Crystal record: Ni2Zn2SbAs (P4mm)

The starting structure is that of Cu2Sb (P4/nmm), with half of the Sb replaced by As and Cu replaced by equal parts of Ni and Zn in one ordered arrangement.

How was it computed?
Our DFT code relaxed the cell in PBEsol, with our DFT code's soft PAW datasets, plane waves to 420 eV, Gaussian smearing of 0.1 eV. A copy was also relaxed with the machine-learned potential PET-OMat-S.

Computing times, on virtual CPUs of a shared Intel Xeon (Granite Rapids) server
Method | k-points | One run
PBEsol (our DFT code) | 10×10×5 | 76 s on 1 CPU
r2SCAN (VASP) | 10×10×5 | not given
PET-OMat-S | n/a | under 1 s on 1 CPU
One run is the wall time to compute the 6-atom cell from scratch, at fixed geometry with those k-points, plus any analysis of its bands, orbitals and charges, which differs between methods.

The density of states is a broadened average over interpolated bands, and can be 20% or more from the value at the Fermi level itself. The properties listed below are for a state with no moment on Ni. The k-mesh alone can make changes of about 3% in the density of states, so its trend here is hardly resolved.

Where are the atoms?
The crystal is tetragonal, P4mm (No. 99), with a = 3.569 Å, c = 6.869 Å. Its sites are Ni 1b (1/2, 1/2, 0.267), 1a (0, 0, 0.732); Zn 2c (0, 1/2, 0.005); As 1a (0, 0, 0.358); Sb 1b (1/2, 1/2, 0.634).

What does the calculation predict?
Formation energy (eV/atom): PBEsol gives −0.134, PET-OMat-S gives −0.108
Volume per atom (Å³): PBEsol gives 14.59, PET-OMat-S gives 15.25
Bulk modulus (GPa): PBEsol gives 128, PET-OMat-S gives 108
Density of states at E_F (states/eV per atom): PBEsol gives 0.41
Shear modulus (GPa): PBEsol gives 48, PET-OMat-S gives 24
Highest phonon at Γ (cm⁻¹): PBEsol gives 234, PET-OMat-S gives 222

It has no band gap in PBEsol.

What is known of its stability?
At 0 K, PBEsol finds no imaginary vibration at the zone centre.